Relaxed structures: Ag5In

In Ag5In, every Ag atom was replaced by Ni, Cu or Au. Each began in the structure of Ag5In, and the atoms and the lattice relaxed within its symmetry.

Ag5In (C2/m), relaxed in r2SCAN:
{"group": "C2/m", "cell": {"a": 5.116, "b": 8.774, "c": 5.137, "beta": 110.61}, "sites": [["Ag", "2a", 0, 0, 0], ["Ag", "4g", 0, 0.3322, 0], ["Ag", "4h", 0, 0.1665, 0.5], ["In", "2d", 0, 0.5, 0.5]]}

Ag5In (C2/m), relaxed in HSE06:
{"group": "C2/m", "cell": {"a": 5.115, "b": 8.915, "c": 5.111, "beta": 109.08}, "sites": [["Ag", "2a", 0, 0, 0], ["Ag", "4g", 0, 0.3326, 0], ["Ag", "4h", 0, 0.1666, 0.5], ["In", "2d", 0, 0.5, 0.5]]}

Cu5In (C2/m), relaxed in PBEsol:
{"group": "C2/m", "cell": {"a": 4.524, "b": 8.015, "c": 4.485, "beta": 108.19}, "sites": [["Cu", "2a", 0, 0, 0], ["Cu", "4g", 0, 0.3209, 0], ["Cu", "4h", 0, 0.1668, 0.5], ["In", "2d", 0, 0.5, 0.5]]}

Cu5In (C2/m), relaxed in HSE06:
{"group": "C2/m", "cell": {"a": 4.603, "b": 8.133, "c": 4.569, "beta": 107.72}, "sites": [["Cu", "2a", 0, 0, 0], ["Cu", "4g", 0, 0.3224, 0], ["Cu", "4h", 0, 0.167, 0.5], ["In", "2d", 0, 0.5, 0.5]]}

Au5In (C2/m), relaxed in r2SCAN:
{"group": "C2/m", "cell": {"a": 5.124, "b": 8.774, "c": 5.182, "beta": 111.17}, "sites": [["Au", "2a", 0, 0, 0], ["Au", "4g", 0, 0.3334, 0], ["Au", "4h", 0, 0.166, 0.5], ["In", "2d", 0, 0.5, 0.5]]}

Au5In (C2/m), relaxed in HSE06:
{"group": "C2/m", "cell": {"a": 5.206, "b": 8.725, "c": 5.198, "beta": 112.8}, "sites": [["Au", "2a", 0, 0, 0], ["Au", "4g", 0, 0.3334, 0], ["Au", "4h", 0, 0.1659, 0.5], ["In", "2d", 0, 0.5, 0.5]]}
